Crystal record: MgCd2ZnSe4 (P1)

This crystal was derived from MgCd2ZnSe4 (Amm2; itself made from CdSe by substitution) by rearranging the Zn and Cd atoms into a pattern of space group P1.

How was it computed?
Structure relaxed by r2SCAN in the program VASP. Also run on that structure: the hybrid HSE06@PBE (GPAW).

Computing times, on virtual CPUs of a shared server
Method | k-points | One run
r2SCAN (VASP) | 4×4×4 | not given
r2SCAN (GPAW) | 4×4×4 | 42 min on 8 CPUs
mBJ (VASP) | 4×4×4 | not given
HSE06@PBE (GPAW) | 2×2×2 | 3.8 min on 4 CPUs
One run is the wall time to compute the 16-atom cell from scratch, at fixed geometry with those k-points, plus any analysis of its bands, orbitals and charges, which differs between methods.

Where are the atoms?
The crystal is triclinic (P1). Its primitive cell in extended XYZ format, in Å:
16
Lattice="-8.4595 -0.0165 -0.0117 4.2297 -4.22 5.9649 -4.2132 4.2093 5.9457" pbc="T T T"
Mg -6.33 -0.006 5.962
Mg -2.113 -0.003 5.956
Zn -6.331 -0.026 11.895
Zn -4.223 -2.12 8.929
Cd -6.314 4.194 5.945
Cd -4.207 2.11 2.989
Cd -4.224 2.088 8.909
Cd -8.428 2.083 8.92
Se -6.441 2.042 4.414
Se -10.465 2.14 4.482
Se 0.006 -0.008 7.367
Se -4.222 -0.122 7.44
Se -8.359 0.079 1.476
Se -4.335 -0.008 1.408
Se -6.347 -2.071 4.496
Se -2.114 -2.176 4.574

What does the calculation predict?
Property | Method and value
Band gap (eV) | r2SCAN gives 1.56, HSE06@PBE gives 1.89
Formation energy (eV/atom) | r2SCAN gives −0.940
Volume per atom (Å³) | r2SCAN gives 26.59
Harmonic-mean electron mass (m_e) | r2SCAN gives 0.131

In r2SCAN the gap is direct in this ordered cell; the valence edge is mainly Se p; the conduction edge is mainly Se s, Cd s and Zn s. PBEsol in the program VASP disagrees on the band gap, giving 0.96 eV. mBJ in the program VASP disagrees on the band gap, giving 2.37 eV.

What is known of its stability?
At 0 K, the machine-learned potential PET-OMat-S finds no imaginary vibration at the zone centre. In r2SCAN another ordering, of space group Amm2, lies 3 meV/atom lower.